Crystal record: GeSnO2Cl2 (P4mm)

GeSnO2Cl2 was built from PbSnO2Br2 (P4mm; itself made from BiOCl by substitution) by replacing Pb by Ge, then replacing Br by Cl.

How was it computed?
VASP relaxed the cell in r2SCAN+rVV10, with PBE PAW potentials (O, Cl, Ge_d, Sn_d), a 520 eV cutoff, Gaussian smearing of 0.1 eV. A copy was also relaxed with rev-vdW-DF2 (VASP).

Computing times, on virtual CPUs of a shared Intel Xeon server
Method | k-points | One run
r2SCAN+rVV10 (VASP) | 10×10×4 | 3.1 min on 1 CPU
rev-vdW-DF2 (VASP) | 10×10×4 | 97 s on 1 CPU
r2SCAN (VASP) | 10×10×4 | 3.1 min on 1 CPU
One run is the wall time to compute the 6-atom cell from scratch, at fixed geometry with those k-points, plus any analysis of its bands, orbitals and charges, which differs between methods.

A machine-learned potential finds that this structure, once disturbed, distorts and gains at least 181 meV per atom. The density of states is a broadened average over interpolated bands, and can be 20% or more from the value at the Fermi level itself.

What does the calculation predict?
Property | Method and value
Formation energy (eV/atom) | r2SCAN+rVV10 gives −1.123, rev-vdW-DF2 gives −1.123
Volume per atom (Å³) | r2SCAN+rVV10 gives 16.34, rev-vdW-DF2 gives 16.78
Density of states at E_F (states/eV per atom) | r2SCAN+rVV10 gives 0.41, rev-vdW-DF2 gives 0.46

It has no band gap in r2SCAN+rVV10.

Where are the atoms?
The crystal is tetragonal (P4mm). Its primitive cell in POSCAR format:
GeSnO2Cl2
1.0
3.5968 0 0
0 3.5968 0
0 0 7.5785
O Cl Sn Ge
2 2 1 1
Direct
0 0.5 0.0003
0.5 0 0.0003
0.5 0.5 0.6614
0 0 0.3326
0 0 0.8531
0.5 0.5 0.1523